Crystal record: Sn2Pb3STe4 (C2/m)

Sn2Pb3STe4 was derived from Sn2Ge3STe4 (C2/m; itself made from GeTe by substitution) by replacing Ge by Pb.

VASP relaxed the cell in r2SCAN, with PBE PAW potentials (S, Sn_d, Te, Pb_d), a 500 eV cutoff, Gaussian smearing of 0.1 eV. That geometry also served for the hybrid HSE06 (VASP). A copy was also relaxed with PBEsol (VASP) and the machine-learned potential SevenNet-l3i5.

Computing times, on virtual CPUs of a shared AMD EPYC server
Method | k-points | One run
r2SCAN (VASP) | 7×7×7 | not given
r2SCAN (GPAW) | 7×7×7 | 64 min on 8 CPUs
PBEsol (VASP) | 7×7×7 | not given
rMS-RPBEl (VASP) | 7×7×7 | not given
HSE06 (VASP) | 4×4×4 | not given
SevenNet-l3i5 | n/a | 1.1 s on 1 CPU
One run is the wall time to compute the 10-atom cell from scratch, at fixed geometry with those k-points, plus any analysis of its bands, orbitals and charges, which differs between methods.

Spin-orbit coupling is left out of the properties listed below, though the crystal holds Pb and Te. The formation energy's elemental references include the S8 molecule.

{"space_group": "C2/m (No. 12)", "abc_angstrom": [14.923, 4.496, 10.992], "angles": [90, 119.4, 90], "sites": [["S", "2a", 0, 0, 0], ["Pb", "4i", 0.411, 0, 0.094], ["Pb", "2c", 0, 0, 0.5], ["Sn", "4i", 0.1929, 0, 0.2842], ["Te", "4i", 0.3888, 0, 0.5919], ["Te", "4i", 0.8022, 0, 0.1949]]}

Sn has 1 S at 3.04 and 5 Te at 3.17 to 3.21 Å.

At 0 K, SevenNet-l3i5 finds it unstable, with imaginary vibration at the zone centre (down to 43i cm⁻¹).

Property | Method and value
Band gap (eV) | r2SCAN gives 0.54, HSE06 gives 0.67, PBEsol gives 0.15
Formation energy (eV/atom) | r2SCAN gives −0.419, PBEsol gives −0.355, SevenNet-l3i5 gives −0.380
Volume per atom (Å³) | r2SCAN gives 32.12, PBEsol gives 30.82, SevenNet-l3i5 gives 32.45
Bulk modulus (GPa) | SevenNet-l3i5 gives 39
Harmonic-mean hole mass (m_e) | r2SCAN gives 0.09

In r2SCAN the gap is nearly direct; the valence edge is mainly Te p and Sn s; the conduction edge is mainly Sn p, Pb p and Te s.